Relaxed structures: NaCu3O2

Hydrostatic pressure was applied to NaCu3O2. The atoms and the lattice relaxed at each pressure.

NaCu3O2 (R-3m), relaxed in PBEsol (VASP):
{"group": "R-3m", "cell": {"a": 5.992, "c": 8.279}, "sites": [["Cu", "9d", 0, 0.5, 0.5], ["Na", "3b", 0, 0, 0.5], ["O", "6c", 0, 0, 0.2343]]}

NaCu3O2 (R-3m), at 2.5 GPa, relaxed in PBEsol (VASP):
{"group": "R-3m", "cell": {"a": 5.957, "c": 8.123}, "sites": [["Cu", "9d", 0, 0.5, 0.5], ["Na", "3b", 0, 0, 0.5], ["O", "6c", 0, 0, 0.2349]]}

NaCu3O2 (R-3m), at 5 GPa, relaxed in PBEsol (VASP):
{"group": "R-3m", "cell": {"a": 5.928, "c": 7.989}, "sites": [["Cu", "9d", 0, 0.5, 0.5], ["Na", "3b", 0, 0, 0.5], ["O", "6c", 0, 0, 0.235]]}

NaCu3O2 (R-3m), at 10 GPa, relaxed in PBEsol (VASP):
{"group": "R-3m", "cell": {"a": 5.891, "c": 7.738}, "sites": [["Cu", "9d", 0, 0.5, 0.5], ["Na", "3b", 0, 0, 0.5], ["O", "6c", 0, 0, 0.2336]]}
